Relaxed structures: Zn4Se3Te

One point defect at a time was put into Zn4Se3Te: Zn vacancy (next to 3 Se and 1 Te); Zn vacancy (next to 2 Se and 2 Te); Te-on-Se antisite (site 1 of 2). The perfect cell has 32 atoms. Its lattice was held, and the atoms relaxed.

Zn4Se3Te (Amm2), relaxed in r2SCAN+D3(BJ):
{"group": "Amm2", "cell": {"a": 4.07, "b": 8.133, "c": 11.484}, "sites": [["Se", "2a", 0, 0, 0.3751], ["Se", "4e", 0.5, 0.2485, 0.6251], ["Te", "2a", 0, 0, 0.8746], ["Zn", "2b", 0.5, 0, 0.0106], ["Zn", "2b", 0.5, 0, 0.4987], ["Zn", "4d", 0, 0.24, 0.2454]]}

A neutral Zn vacancy (next to 3 Se and 1 Te) in Zn4Se3Te (Amm2), 32-atom cell, spin-polarized, relaxed in r2SCAN:
31
Lattice="-8.1836 0 0 4.0918 -8.1788 0 0 0 11.5514" pbc="T T T"
Se 0 -4.091 1.414
Te -4.092 -0.02 1.418
Te -4.092 -8.167 1.456
Se -4.092 -4.105 1.462
Zn 0 -6.037 2.907
Zn -4.092 -2.147 2.947
Zn 0 -2.148 2.931
Zn -4.092 -6.024 2.988
Se -6.138 -2.012 4.333
Se -2.045 -2.012 4.333
Se -2.015 -6.108 4.35
Se 2.015 -6.108 4.35
Zn -1.985 -4.046 5.688
Zn 1.985 -4.046 5.688
Zn -2.094 -8.143 5.839
Zn 2.094 -8.143 5.839
Se 0 -8.158 7.227
Te -4.092 -4.088 7.237
Se 0 -0.102 7.211
Te 0 -3.888 7.398
Zn -4.092 -6.322 8.653
Zn 0 -6.184 8.721
Zn -4.092 -1.954 8.808
Se -6.183 -2.119 10.042
Se -2.001 -2.119 10.042
Se -2.063 -6.152 10.101
Se 2.063 -6.152 10.101
Zn -6.156 -0.094 11.33
Zn -2.028 -0.094 11.33
Zn -6.107 -4.057 11.532
Zn -2.077 -4.057 11.532

A neutral Zn vacancy (next to 3 Se and 1 Te) in Zn4Se3Te (Amm2), 32-atom cell, spin-polarized, relaxed in PBEsol:
31
Lattice="-8.1339 0 0 4.067 -8.1287 0 0 0 11.4762" pbc="T T T"
Te -4.067 -8.116 1.437
Se -4.067 -4.08 1.443
Se 0 -4.07 1.398
Te -4.067 -0.033 1.393
Zn 0 -6.013 2.882
Zn -4.067 -2.136 2.931
Zn 0 -2.134 2.909
Zn -4.067 -5.988 2.97
Se -2 -6.071 4.329
Se 2 -6.071 4.329
Se -6.104 -2.004 4.31
Se -2.029 -2.004 4.31
Zn -1.938 -4.025 5.677
Zn 1.938 -4.025 5.677
Zn -2.085 -8.095 5.805
Zn 2.085 -8.095 5.805
Se 0 -8.112 7.181
Te -4.067 -4.061 7.191
Se 0 -0.127 7.187
Te 0 -3.785 7.42
Zn -4.067 -6.28 8.594
Zn 0 -6.12 8.631
Zn -4.067 -1.939 8.76
Se -6.173 -2.115 9.948
Se -1.961 -2.115 9.948
Se -2.047 -6.114 10.027
Se 2.047 -6.114 10.027
Zn -6.121 -0.097 11.248
Zn -2.013 -0.097 11.248
Zn -6.071 -4.037 11.448
Zn -2.063 -4.037 11.448

A neutral Zn vacancy (next to 3 Se and 1 Te) in Zn4Se3Te (Amm2), 32-atom cell, spin-polarized, relaxed in r2SCAN+D3(BJ):
31
Lattice="-8.1399 0 0 4.0699 -8.1327 0 0 0 11.4835" pbc="T T T"
Te -4.07 -8.118 1.446
Se -4.07 -4.081 1.447
Se 0 -4.069 1.403
Te -4.07 -0.024 1.4
Zn 0 -6.009 2.889
Zn -4.07 -2.135 2.929
Zn 0 -2.136 2.913
Zn -4.07 -5.988 2.975
Se -2.002 -6.074 4.331
Se 2.002 -6.074 4.331
Se -6.105 -1.998 4.308
Se -2.034 -1.998 4.308
Zn -1.966 -4.02 5.663
Zn 1.966 -4.02 5.663
Zn -2.085 -8.1 5.809
Zn 2.085 -8.1 5.809
Se 0 -8.11 7.186
Te -4.07 -4.068 7.197
Se 0 -0.126 7.184
Te 0 -3.834 7.38
Zn -4.07 -6.293 8.602
Zn 0 -6.14 8.665
Zn -4.07 -1.941 8.762
Se -2.052 -6.116 10.04
Se 2.052 -6.116 10.04
Se -6.17 -2.111 9.963
Se -1.97 -2.111 9.963
Zn -6.127 -0.098 11.257
Zn -2.013 -0.098 11.257
Zn -6.076 -4.033 11.459
Zn -2.064 -4.033 11.459

A neutral Zn vacancy (next to 2 Se and 2 Te) in Zn4Se3Te (Amm2), 32-atom cell, relaxed in r2SCAN:
{"group": "Cmm2", "cell": {"a": 8.184, "b": 16.358, "c": 11.551}, "sites": [["Se", "4c", 0.25, 0.25, 0.1249], ["Se", "4d", 0.2494, 0.5, 0.6271], ["Se", "4e", 0, 0.1224, 0.3716], ["Se", "4e", 0, 0.1248, 0.8748], ["Se", "4e", 0, 0.3755, 0.3754], ["Se", "4e", 0, 0.3777, 0.884], ["Te", "4c", 0.25, 0.25, 0.6269], ["Te", "4d", 0.2269, 0.5, 0.1147], ["Zn", "2a", 0, 0, 0.5035], ["Zn", "2a", 0, 0, 0.9928], ["Zn", "2b", 0, 0.5, 0.5033], ["Zn", "4e", 0, 0.248, 0.4871], ["Zn", "4e", 0, 0.2514, 0.9974], ["Zn", "8f", 0.2412, 0.3806, 0.7611], ["Zn", "8f", 0.2479, 0.3724, 0.2498]]}

A neutral Zn vacancy (next to 2 Se and 2 Te) in Zn4Se3Te (Amm2), 32-atom cell, relaxed in PBEsol:
{"group": "Cmm2", "cell": {"a": 8.134, "b": 16.257, "c": 11.476}, "sites": [["Se", "4c", 0.25, 0.25, 0.1247], ["Se", "4d", 0.2495, 0.5, 0.6273], ["Se", "4e", 0, 0.1219, 0.3706], ["Se", "4e", 0, 0.1249, 0.8751], ["Se", "4e", 0, 0.3755, 0.3754], ["Se", "4e", 0, 0.38, 0.8868], ["Te", "4c", 0.25, 0.25, 0.6275], ["Te", "4d", 0.221, 0.5, 0.1119], ["Zn", "2a", 0, 0, 0.5034], ["Zn", "2a", 0, 0, 0.9944], ["Zn", "2b", 0, 0.5, 0.5034], ["Zn", "4e", 0, 0.2475, 0.4868], ["Zn", "4e", 0, 0.2517, 0.9972], ["Zn", "8f", 0.2403, 0.3807, 0.7617], ["Zn", "8f", 0.2475, 0.3731, 0.2489]]}

A neutral Zn vacancy (next to 2 Se and 2 Te) in Zn4Se3Te (Amm2), 32-atom cell, relaxed in r2SCAN+D3(BJ):
{"group": "Cmm2", "cell": {"a": 8.14, "b": 16.265, "c": 11.484}, "sites": [["Se", "4c", 0.25, 0.25, 0.1248], ["Se", "4d", 0.2495, 0.5, 0.627], ["Se", "4e", 0, 0.122, 0.371], ["Se", "4e", 0, 0.125, 0.8749], ["Se", "4e", 0, 0.3755, 0.3755], ["Se", "4e", 0, 0.3789, 0.8852], ["Te", "4c", 0.25, 0.25, 0.6274], ["Te", "4d", 0.2245, 0.5, 0.113], ["Zn", "2a", 0, 0, 0.5034], ["Zn", "2a", 0, 0, 0.9934], ["Zn", "2b", 0, 0.5, 0.5033], ["Zn", "4e", 0, 0.2476, 0.4871], ["Zn", "4e", 0, 0.2516, 0.9975], ["Zn", "8f", 0.2409, 0.3808, 0.7615], ["Zn", "8f", 0.2476, 0.3727, 0.2494]]}

A neutral Te-on-Se antisite (site 1 of 2) in Zn4Se3Te (Amm2), 32-atom cell, relaxed in r2SCAN:
32
Lattice="-8.1836 0 0 4.0918 -8.1788 0 0 0 11.5514" pbc="T T T"
Zn -2.046 -4.1 0.015
Se -4.109 -4.069 1.412
Se 0.017 -4.069 1.412
Te -4.073 -0.016 1.421
Te -0.019 -0.016 1.421
Zn -4.182 -6.046 2.859
Zn 0.09 -6.046 2.859
Zn -4.095 -2.125 2.939
Zn 0.003 -2.125 2.939
Te -2.046 -6.142 4.339
Se 2.046 -6.148 4.329
Se -6.138 -2.069 4.331
Se -2.046 -1.996 4.325
Zn 2.046 -4.109 5.653
Zn -2.046 -3.967 5.738
Zn 2.046 -8.171 5.793
Zn -6.138 -0.105 5.869
Se -4.074 -0.018 7.249
Se -0.017 -0.018 7.249
Te -4.114 -4.079 7.252
Te 0.022 -4.079 7.252
Zn -4.088 -6.219 8.72
Zn -0.004 -6.219 8.72
Zn -4.095 -1.967 8.744
Zn 0.003 -1.967 8.744
Se -2.046 -6.124 10.107
Se 2.046 -6.127 10.102
Se -2.046 -2.083 10.103
Se -6.138 -2.03 10.114
Zn -2.046 -8.163 11.442
Zn -2.046 -0.023 11.392
Zn -6.138 -4.071 11.53

A neutral Te-on-Se antisite (site 1 of 2) in Zn4Se3Te (Amm2), 32-atom cell, relaxed in PBEsol:
32
Lattice="-8.1339 0 0 4.067 -8.1287 0 0 0 11.4762" pbc="T T T"
Zn -2.033 -4.075 0.017
Se -4.084 -4.043 1.403
Se 0.017 -4.043 1.403
Te -4.047 -0.016 1.414
Te -0.02 -0.016 1.414
Zn -4.157 -6.008 2.841
Zn 0.09 -6.008 2.841
Zn -4.07 -2.112 2.921
Zn 0.003 -2.112 2.921
Te -2.033 -6.105 4.312
Se 2.033 -6.114 4.301
Se -6.1 -2.053 4.303
Se -2.033 -1.982 4.295
Zn 2.033 -4.084 5.613
Zn -2.033 -3.942 5.701
Zn 2.033 -8.121 5.756
Zn -6.1 -0.105 5.831
Te -4.09 -4.054 7.205
Te 0.023 -4.054 7.205
Se -4.049 -0.018 7.2
Se -0.018 -0.018 7.2
Zn -4.063 -6.182 8.663
Zn -0.004 -6.182 8.663
Zn -4.071 -1.954 8.687
Zn 0.004 -1.954 8.687
Se -2.033 -6.085 10.041
Se 2.033 -6.087 10.036
Se -2.033 -2.074 10.036
Se -6.1 -2.017 10.05
Zn -2.033 -0.024 11.315
Zn -2.033 -8.112 11.368
Zn -6.1 -4.046 11.455

A neutral Te-on-Se antisite (site 1 of 2) in Zn4Se3Te (Amm2), 32-atom cell, relaxed in r2SCAN+D3(BJ):
32
Lattice="-8.1399 0 0 4.0699 -8.1327 0 0 0 11.4835" pbc="T T T"
Zn -2.035 -4.077 0.017
Se -4.087 -4.045 1.402
Se 0.017 -4.045 1.402
Te -4.051 -0.017 1.414
Te -0.019 -0.017 1.414
Zn -4.16 -6.01 2.842
Zn 0.09 -6.01 2.842
Zn -4.073 -2.115 2.923
Zn 0.003 -2.115 2.923
Te -2.035 -6.109 4.314
Se 2.035 -6.116 4.304
Se -6.105 -2.056 4.305
Se -2.035 -1.982 4.299
Zn 2.035 -4.087 5.619
Zn -2.035 -3.943 5.703
Zn 2.035 -8.124 5.76
Zn -6.105 -0.107 5.835
Te -4.092 -4.055 7.21
Te 0.022 -4.055 7.21
Se -4.052 -0.018 7.205
Se -0.018 -0.018 7.205
Zn -4.066 -6.185 8.669
Zn -0.004 -6.185 8.669
Zn -4.073 -1.954 8.694
Zn 0.003 -1.954 8.694
Se -2.035 -6.087 10.048
Se 2.035 -6.09 10.042
Se -2.035 -2.075 10.044
Se -6.105 -2.018 10.055
Zn -2.035 -0.023 11.322
Zn -2.035 -8.116 11.374
Zn -6.105 -4.048 11.461
